Relaxed structures: CsTlZn2Sb2

One point defect at a time was put into CsTlZn2Sb2: Zn vacancy; Zn-on-Sb antisite. The perfect cell has 24 atoms. Its lattice was held, and the atoms relaxed.

CsTlZn2Sb2 (P-3m1), relaxed in r2SCAN:
{"group": "P-3m1", "cell": {"a": 4.537, "c": 11.083}, "sites": [["Cs", "1a", 0, 0, 0], ["Sb", "2d", "1/3", "2/3", 0.2723], ["Tl", "1b", 0, 0, 0.5], ["Zn", "2d", "1/3", "2/3", 0.7171]]}

CsTlZn2Sb2 (P-3m1), relaxed in r2SCAN+rVV10:
{"group": "P-3m1", "cell": {"a": 4.518, "c": 10.866}, "sites": [["Cs", "1a", 0, 0, 0], ["Sb", "2d", "1/3", "2/3", 0.2729], ["Tl", "1b", 0, 0, 0.5], ["Zn", "2d", "1/3", "2/3", 0.7148]]}

A neutral Zn vacancy in CsTlZn2Sb2 (P-3m1), 24-atom cell, spin-polarized, relaxed in r2SCAN:
{"group": "P3m1", "cell": {"a": 9.073, "c": 11.083}, "sites": [["Cs", "1b", "1/3", "2/3", 0.0006], ["Cs", "3d", 0.3317, 0.1659, 0.0052], ["Sb", "1a", 0, 0, 0.7325], ["Sb", "1c", "2/3", "1/3", 0.2811], ["Sb", "3d", 0.1637, 0.3273, 0.2752], ["Sb", "3d", 0.5004, 0.0009, 0.7264], ["Tl", "1b", "1/3", "2/3", 0.4886], ["Tl", "3d", 0.3167, 0.1583, 0.4903], ["Zn", "1c", "2/3", "1/3", 0.7115], ["Zn", "3d", 0.0051, 0.5025, 0.2865], ["Zn", "3d", 0.1671, 0.3341, 0.7145]]}

A neutral Zn vacancy in CsTlZn2Sb2 (P-3m1), 24-atom cell, spin-polarized, relaxed in PBEsol:
{"group": "P3m1", "cell": {"a": 9.04, "c": 10.618}, "sites": [["Cs", "1b", "1/3", "2/3", 0.001], ["Cs", "3d", 0.3348, 0.1674, 0.0048], ["Sb", "1a", 0, 0, 0.7318], ["Sb", "1c", "2/3", "1/3", 0.2929], ["Sb", "3d", 0.1605, 0.3211, 0.2807], ["Sb", "3d", 0.5006, 0.0011, 0.7208], ["Tl", "1b", "1/3", "2/3", 0.4902], ["Tl", "3d", 0.3135, 0.1568, 0.4924], ["Zn", "1c", "2/3", "1/3", 0.6972], ["Zn", "3d", 0.0084, 0.5042, 0.2947], ["Zn", "3d", 0.1671, 0.3343, 0.705]]}

A neutral Zn vacancy in CsTlZn2Sb2 (P-3m1), 24-atom cell, spin-polarized, relaxed in r2SCAN+rVV10:
{"group": "P3m1", "cell": {"a": 9.037, "c": 10.866}, "sites": [["Cs", "1b", "1/3", "2/3", 0.9994], ["Cs", "3d", 0.335, 0.1675, 0.0045], ["Sb", "1a", 0, 0, 0.7353], ["Sb", "1c", "2/3", "1/3", 0.2863], ["Sb", "3d", 0.1627, 0.3255, 0.275], ["Sb", "3d", 0.5005, 0.0009, 0.7235], ["Tl", "1b", "1/3", "2/3", 0.4901], ["Tl", "3d", 0.3152, 0.1576, 0.492], ["Zn", "1c", "2/3", "1/3", 0.707], ["Zn", "3d", 0.0058, 0.5029, 0.2893], ["Zn", "3d", 0.1669, 0.3337, 0.7125]]}

A neutral Zn-on-Sb antisite in CsTlZn2Sb2 (P-3m1), 24-atom cell, spin-polarized, relaxed in r2SCAN:
{"group": "P3m1", "cell": {"a": 9.073, "c": 11.083}, "sites": [["Cs", "1b", "1/3", "2/3", 0.9965], ["Cs", "3d", 0.3374, 0.1687, 0.9982], ["Sb", "1c", "2/3", "1/3", 0.3052], ["Sb", "3d", 0.0015, 0.5007, 0.7257], ["Sb", "3d", 0.1666, 0.3332, 0.2655], ["Tl", "1b", "1/3", "2/3", 0.5049], ["Tl", "3d", 0.3095, 0.1548, 0.5087], ["Zn", "1a", 0, 0, 0.2805], ["Zn", "1a", 0, 0, 0.7048], ["Zn", "1c", "2/3", "1/3", 0.7078], ["Zn", "3d", 0.0019, 0.5009, 0.2886], ["Zn", "3d", 0.1605, 0.321, 0.7133]]}

A neutral Zn-on-Sb antisite in CsTlZn2Sb2 (P-3m1), 24-atom cell, spin-polarized, relaxed in PBEsol:
{"group": "P3m1", "cell": {"a": 9.04, "c": 10.618}, "sites": [["Cs", "1b", "1/3", "2/3", 0.9932], ["Cs", "3d", 0.341, 0.1705, 0.9965], ["Sb", "1c", "2/3", "1/3", 0.3336], ["Sb", "3d", 0.0019, 0.501, 0.7177], ["Sb", "3d", 0.1667, 0.3335, 0.2639], ["Tl", "1b", "1/3", "2/3", 0.505], ["Tl", "3d", 0.3014, 0.1507, 0.5101], ["Zn", "1a", 0, 0, 0.2871], ["Zn", "1a", 0, 0, 0.704], ["Zn", "1c", "2/3", "1/3", 0.6853], ["Zn", "3d", 0.0035, 0.5018, 0.3014], ["Zn", "3d", 0.16, 0.3201, 0.7078]]}

A neutral Zn-on-Sb antisite in CsTlZn2Sb2 (P-3m1), 24-atom cell, spin-polarized, relaxed in r2SCAN+rVV10:
{"group": "P3m1", "cell": {"a": 9.037, "c": 10.866}, "sites": [["Cs", "1b", "1/3", "2/3", 0.9952], ["Cs", "3d", 0.3389, 0.1695, 0.9976], ["Sb", "1c", "2/3", "1/3", 0.3117], ["Sb", "3d", 0.0015, 0.5008, 0.7225], ["Sb", "3d", 0.1667, 0.3334, 0.2644], ["Tl", "1b", "1/3", "2/3", 0.5042], ["Tl", "3d", 0.3053, 0.1527, 0.5085], ["Zn", "1a", 0, 0, 0.2812], ["Zn", "1a", 0, 0, 0.709], ["Zn", "1c", "2/3", "1/3", 0.7029], ["Zn", "3d", 0.0022, 0.5011, 0.292], ["Zn", "3d", 0.1602, 0.3204, 0.7136]]}
